Computed properties of CdSiSbAs (I212121)

CdSiSbAs was modelled from CdSiAs2 (I-42d) by replacing 50% of the As by Sb in an ordered pattern.

Method
HSE06: hybrid DFT (VASP), gave the structure
r2SCAN: meta-GGA DFT (VASP), relaxed for itself
SevenNet-l3i5: machine-learned potential, relaxed for itself

Computing times, on virtual CPUs of a shared Intel Xeon server
Method | k-points | One run
HSE06 (VASP) | 2×2×2 | not given
r2SCAN (VASP) | 6×6×6 | not given
mBEEF (VASP) | 6×6×6 | not given
GLLB-SC (GPAW) | 6×6×6 | 5.3 min on 2 CPUs
HSE12 (VASP) | 3×3×3 | not given
SevenNet-l3i5 | n/a | under 1 s on 1 CPU
One run is the wall time to compute the 8-atom cell from scratch, at fixed geometry with those k-points, plus any analysis of its bands, orbitals and charges, which differs between methods. Semilocal runs correct the energies, forces and stresses of HSE06 (VASP) and HSE12 (VASP) for a coarse k-mesh, and a single run's time leaves them out.

Spin-orbit coupling is left out of the properties listed below, though the crystal holds Sb. The HSE06 k-mesh is coarse, which can put its gap about 0.1 eV off.

Properties
Band gap (eV): HSE06 gives 0.89, r2SCAN gives 0.49
Formation energy (eV/atom): HSE06 gives −0.076, r2SCAN gives −0.066, SevenNet-l3i5 gives −0.003
Volume per atom (Å³): HSE06 gives 26.97, r2SCAN gives 27.10, SevenNet-l3i5 gives 27.97
Bulk modulus (GPa): HSE06 gives 59, r2SCAN gives 58, SevenNet-l3i5 gives 45
Harmonic-mean electron mass (m_e): r2SCAN gives 0.056
Harmonic-mean hole mass (m_e): r2SCAN gives 0.11

In HSE06 the gap is direct; the valence edge is mainly Sb p and As p; the conduction edge is mainly As s, Cd s and Si s. LDA in the program Quantum ESPRESSO disagrees on the band gap, giving 0.00 eV. All-electron PBEsol in the program FLEUR disagrees on the band gap, giving 0.10 eV.

Stability
At 0 K, PBEsol in the program VASP finds no imaginary vibration at the zone centre. Its HSE06 energy of mixing from CdSiAs2 and CdSiSb2 in the I-42d structure is +27 meV/atom.

Structure
Orthorhombic, I212121 (No. 24), with a = 6.064 Å, b = 6.192 Å, c = 11.494 Å
Si 4c (0, 1/4, 0.1154)
As 4b (1/4, 0.457, 0)
Sb 4a (0.220, 0, 1/4)
Cd 4c (0, 1/4, 0.6143)

Cd has 2 As at 2.71 and 2 Sb at 2.78 Å; Si has 2 As at 2.39 and 2 Sb at 2.56 Å.